Crystal record: InB4N5 (Imm2)

The starting structure is that of BN (F-43m), with 1/5 of the B replaced by In in one ordered arrangement.

We optimised the atoms and lattice with plane-wave r2SCAN in our DFT code, keeping the symmetry. For comparison we relaxed it with the hybrid HSE06 (our DFT code) and PBEsol (our DFT code).

Computing times, on virtual CPUs of a shared AMD EPYC server
Method | k-points | One run
r2SCAN (our DFT code) | 9×9×9 | 81 s on 1 CPU
r2SCAN (VASP) | 9×9×9 | not given
PBEsol (our DFT code) | 9×9×9 | 47 s on 1 CPU
r2SCAN+SOC (our DFT code) | 9×9×9 | 3 min on 2 CPUs
OFR2 (VASP) | 9×9×9 | not given
HISS+SOC (our DFT code) | 5×5×5 | 4.3 min on 2 CPUs
HSE06 (our DFT code) | 9×9×9 | 57 s on 6 CPUs
One run is the wall time to compute the 10-atom cell from scratch, at fixed geometry with those k-points, plus any analysis of its bands, orbitals and charges, which differs between methods.

Property | Method and value
Band gap (eV) | r2SCAN gives 2.36, HSE06 gives 3.18, PBEsol gives 1.77
Formation energy (eV/atom) | r2SCAN gives −0.658, HSE06 gives −0.592, PBEsol gives −0.688
Volume per atom (Å³) | r2SCAN gives 7.34, HSE06 gives 7.26, PBEsol gives 7.30
Bulk modulus (GPa) | PBEsol gives 302
Harmonic-mean electron mass (m_e) | r2SCAN gives 0.511, HSE06 gives 0.481, PBEsol gives 0.493
Harmonic-mean hole mass (m_e) | r2SCAN gives 1.03, HSE06 gives 0.98, PBEsol gives 1.01

In r2SCAN the gap is indirect; the valence edge is mainly N p. The tight-binding model GFN1-xTB disagrees on the band gap, giving 0.00 eV. Local-orbital LDA in the program CP2K disagrees on the formation energy, giving −0.952 eV/atom.

At 0 K, PBEsol finds no imaginary vibration at the zone centre.

{"space_group": "Imm2 (No. 44)", "abc_angstrom": [2.704, 14.033, 3.871], "angles": [90, 90, 90], "sites": [["B", "4d", 0, 0.3876, 0.9943], ["B", "4d", 0, 0.2073, 0.0179], ["N", "2b", 0, 0.5, 0.1126], ["N", "4d", 0, 0.1262, 0.2794], ["N", "4d", 0, 0.3003, 0.2709], ["In", "2a", 0, 0, 0.0122]]}

In has 4 N at 2.05 Å; B has 4 N at 1.52 to 1.66 Å.